Relaxed structures: Sc3Rh4Zn

Films of Sc3Rh4Zn with (10-10) faces were cut to different thicknesses. Each has the bulk's composition, and bare surfaces. Indices refer to the conventional cell of the ordered crystal (R-3m). On the cubic axes of the simpler crystal in which Sc and Zn aren't told apart, (10-10) is of the type {211}. The in-plane lattice was held at the bulk's, and all atoms relaxed.

Sc3Rh4Zn (R-3m), relaxed in r2SCAN:
{"group": "R-3m", "cell": {"a": 4.459, "c": 21.777}, "sites": [["Rh", "6c", 0, 0, 0.1241], ["Rh", "6c", 0, 0, 0.3757], ["Sc", "3a", 0, 0, 0], ["Sc", "6c", 0, 0, 0.2443], ["Zn", "3b", 0, 0, 0.5]]}

The (10-10) surface of Sc3Rh4Zn (R-3m), 3.8 Å film, relaxed in r2SCAN:
24
Lattice="21.7774 0 0 0 4.4589 0 0 0 15.5571" pbc="T T F"
Sc 7.202 2.229 6.354
Sc 12.475 2.229 6.36
Sc 1.885 2.229 6.561
Rh 9.932 2.229 6.617
Zn 18.185 2.229 6.624
Rh 4.689 2.229 6.744
Rh 21 2.229 6.838
Rh 15.648 2.229 6.942
Rh 6.289 0 7.649
Rh 11.751 0 7.666
Sc 19.948 0 7.711
Zn 3.63 0 7.779
Sc 9.089 0 7.846
Sc 14.518 0 7.779
Rh 0.971 0 7.908
Rh 17.285 0 7.891
Rh 13.388 2.229 8.615
Rh 8.036 2.229 8.719
Rh 2.57 2.229 8.813
Zn 10.851 2.229 8.933
Rh 19.105 2.229 8.94
Sc 5.374 2.229 8.996
Sc 0.057 2.229 9.203
Sc 16.562 2.229 9.197

The (10-10) surface of Sc3Rh4Zn (R-3m), 3.8 Å film, relaxed in PBEsol:
24
Lattice="21.6179 0 0 0 4.4287 0 0 0 15.5571" pbc="T T F"
Sc 12.398 2.214 6.345
Sc 7.157 2.214 6.355
Sc 1.865 2.214 6.545
Rh 9.888 2.214 6.648
Zn 18.053 2.214 6.592
Rh 4.659 2.214 6.767
Rh 20.855 2.214 6.851
Rh 15.541 2.214 6.956
Rh 6.253 0 7.656
Rh 11.674 0 7.668
Sc 19.792 0 7.698
Zn 3.603 0 7.779
Sc 14.412 0 7.779
Rh 0.953 0 7.901
Sc 9.032 0 7.86
Rh 17.15 0 7.889
Rh 13.283 2.214 8.601
Rh 7.969 2.214 8.706
Rh 2.547 2.214 8.79
Rh 18.936 2.214 8.909
Sc 5.341 2.214 9.012
Zn 10.771 2.214 8.965
Sc 0.049 2.214 9.202
Sc 16.426 2.214 9.212

The (10-10) surface of Sc3Rh4Zn (R-3m), 5.1 Å film, relaxed in r2SCAN:
32
Lattice="21.7774 0 0 0 4.4589 0 0 0 16.8357" pbc="T T F"
Sc 12.628 2.229 6.408
Sc 7.189 2.229 6.546
Rh 9.994 2.229 6.563
Rh 15.57 2.229 6.657
Zn 18.198 2.229 6.664
Sc 1.918 2.229 6.772
Rh 21.026 2.229 6.831
Rh 4.672 2.229 6.858
Sc 14.692 0 7.532
Sc 9.212 0 7.613
Rh 11.898 0 7.627
Rh 17.347 0 7.74
Sc 19.967 0 7.694
Zn 3.677 0 7.813
Rh 6.358 0 7.795
Rh 1.025 0 8.007
Rh 13.493 2.229 8.829
Rh 8.16 2.229 9.041
Zn 10.841 2.229 9.023
Sc 16.328 2.229 9.142
Rh 18.948 2.229 9.095
Rh 2.62 2.229 9.209
Sc 5.306 2.229 9.222
Sc 21.604 2.229 9.304
Rh 9.846 0 9.977
Rh 15.27 0 10.005
Sc 12.6 0 10.063
Zn 18.098 0 10.172
Rh 20.726 0 10.179
Rh 4.524 0 10.273
Sc 7.329 0 10.29
Sc 1.89 0 10.428

The (10-10) surface of Sc3Rh4Zn (R-3m), 5.1 Å film, relaxed in PBEsol:
32
Lattice="21.6179 0 0 0 4.4287 0 0 0 16.8357" pbc="T T F"
Sc 12.544 2.214 6.421
Sc 7.143 2.214 6.548
Rh 9.946 2.214 6.599
Rh 15.477 2.214 6.693
Zn 18.081 2.214 6.657
Sc 1.907 2.214 6.759
Rh 20.893 2.214 6.841
Rh 4.647 2.214 6.875
Sc 14.571 0 7.543
Sc 9.129 0 7.614
Rh 11.802 0 7.647
Sc 19.812 0 7.681
Zn 3.639 0 7.792
Rh 6.31 0 7.801
Rh 17.205 0 7.751
Rh 1.01 0 8.003
Rh 13.402 2.214 8.832
Rh 8.102 2.214 9.034
Zn 10.773 2.214 9.044
Rh 18.825 2.214 9.085
Rh 2.61 2.214 9.189
Sc 5.283 2.214 9.222
Sc 16.218 2.214 9.155
Sc 21.459 2.214 9.293
Rh 9.765 0 9.961
Rh 15.137 0 9.994
Sc 12.505 0 10.077
Rh 20.553 0 10.143
Rh 4.465 0 10.237
Zn 17.949 0 10.179
Sc 7.269 0 10.288
Sc 1.868 0 10.415

The (10-10) surface of Sc3Rh4Zn (R-3m), 6.4 Å film, relaxed in r2SCAN:
40
Lattice="21.7774 0 0 0 4.4589 0 0 0 18.1143" pbc="T T F"
Sc 7.253 2.229 6.419
Sc 1.999 2.229 6.567
Rh 4.715 2.229 6.649
Sc 12.66 2.229 6.554
Zn 18.179 2.229 6.632
Rh 9.923 2.229 6.698
Rh 15.454 2.229 6.74
Rh 20.92 2.229 6.688
Zn 3.704 0 7.707
Rh 6.383 0 7.67
Rh 11.914 0 7.74
Sc 19.971 0 7.67
Rh 1.047 0 7.771
Sc 9.214 0 7.783
Sc 14.65 0 7.783
Rh 17.36 0 7.783
Rh 2.693 2.229 9.01
Sc 5.323 2.229 9.01
Sc 0 2.229 9.057
Rh 8.173 2.229 9.052
Zn 10.889 2.229 9.057
Rh 13.605 2.229 9.062
Sc 16.454 2.229 9.105
Rh 19.085 2.229 9.105
Rh 4.417 0 10.331
Sc 7.127 0 10.331
Sc 12.563 0 10.331
Rh 20.73 0 10.343
Sc 1.806 0 10.445
Rh 9.863 0 10.374
Rh 15.395 0 10.444
Zn 18.073 0 10.407
Rh 0.857 2.229 11.426
Rh 6.323 2.229 11.375
Rh 11.855 2.229 11.416
Zn 3.599 2.229 11.482
Rh 17.062 2.229 11.466
Sc 19.779 2.229 11.547
Sc 9.118 2.229 11.561
Sc 14.525 2.229 11.695

The (10-10) surface of Sc3Rh4Zn (R-3m), 6.4 Å film, relaxed in PBEsol:
40
Lattice="21.6179 0 0 0 4.4287 0 0 0 18.1143" pbc="T T F"
Sc 7.21 2.214 6.434
Sc 1.977 2.214 6.574
Sc 12.572 2.214 6.552
Zn 18.047 2.214 6.632
Rh 4.682 2.214 6.672
Rh 9.872 2.214 6.714
Rh 20.779 2.214 6.707
Rh 15.351 2.214 6.752
Zn 3.675 0 7.723
Rh 6.341 0 7.683
Rh 11.82 0 7.739
Sc 19.819 0 7.675
Rh 1.032 0 7.779
Sc 9.14 0 7.797
Sc 14.535 0 7.786
Rh 17.216 0 7.784
Rh 2.674 2.214 9.009
Sc 5.293 2.214 9.017
Sc 0 2.214 9.057
Rh 8.117 2.214 9.057
Zn 10.809 2.214 9.057
Rh 13.501 2.214 9.058
Sc 16.325 2.214 9.097
Rh 18.944 2.214 9.105
Rh 4.402 0 10.33
Sc 7.083 0 10.328
Sc 12.478 0 10.318
Rh 20.586 0 10.335
Sc 1.799 0 10.44
Rh 9.798 0 10.375
Rh 15.277 0 10.431
Zn 17.943 0 10.391
Rh 0.839 2.214 11.407
Rh 6.267 2.214 11.362
Rh 11.746 2.214 11.4
Rh 16.936 2.214 11.442
Zn 3.57 2.214 11.482
Sc 19.641 2.214 11.541
Sc 9.046 2.214 11.563
Sc 14.408 2.214 11.68
